TaFeP (Pnma)

The starting structure is Materials Project mp-21336.

Method
VASP relaxed the atoms and the lattice in PBE, with PBE PAW potentials (P, Fe_pv, Ta_pv), a 520 eV cutoff, Gaussian smearing of 0.1 eV and 4×7×4 k-points along the computed cell's own vectors. The spins are collinear and spin–orbit coupling is left out, so no moment has an orbital part. An atom's moment is the part within a sphere round it, so the atoms' moments needn't add up to the cell's.

Computing times, on virtual CPUs of a shared Intel Xeon server
Method | k-points | Work | Runs | Total CPU time
PBE (VASP) | 4×7×4 | 1 cell of 12 atoms, relaxed | 6 | 3.1 h
A total includes any relaxation, mostly from another method's geometry, and further runs for band edges, spin states, other properties or references, whose cells and meshes can differ.

The PBE formation energy is against the pure elements, each relaxed by the same method, and has no fitted corrections. In a test on known compounds, such values lay typically 0.05 eV per atom from measured enthalpies, and over 0.18 in one case of ten. It doesn't show whether the crystal is stable against other compounds.

Structure
The crystal is orthorhombic, Pnma (No. 62), with a = 6.116 Å, b = 3.590 Å, c = 6.939 Å. These and the sites are of the conventional cell, and the computed one has 12 atoms.

Element | Site | Position | Spin moment in PBE (μB)
P | 4c | 0.2771, 1/4, 0.1193 | 0.00
Fe | 4c | 0.1419, 1/4, 0.4368 | 0.00
Ta | 4c | 0.0221, 1/4, 0.8237 | 0.00

Results
Net spin moment of the 12-atom cell: PBE gives 0.00 μB
Formation energy: PBE gives −0.854 eV/atom
Volume: PBE gives 12.69 Å³ per atom

In PBE the state given has no atom with a moment of 0.1 μB or more, and no gap or one of under 0.1 eV. Its spins started with sizes of 3 μB on Fe. The crystal was first relaxed from a start with parallel spins, and two other patterns of signs were then tried at that geometry. Both ended with much the same moments as the first. An order that wasn't tried may lie lower. The relaxation kept the symmetry of the atoms and their starting spins. Any distortions of under 0.02 Å were then averaged out.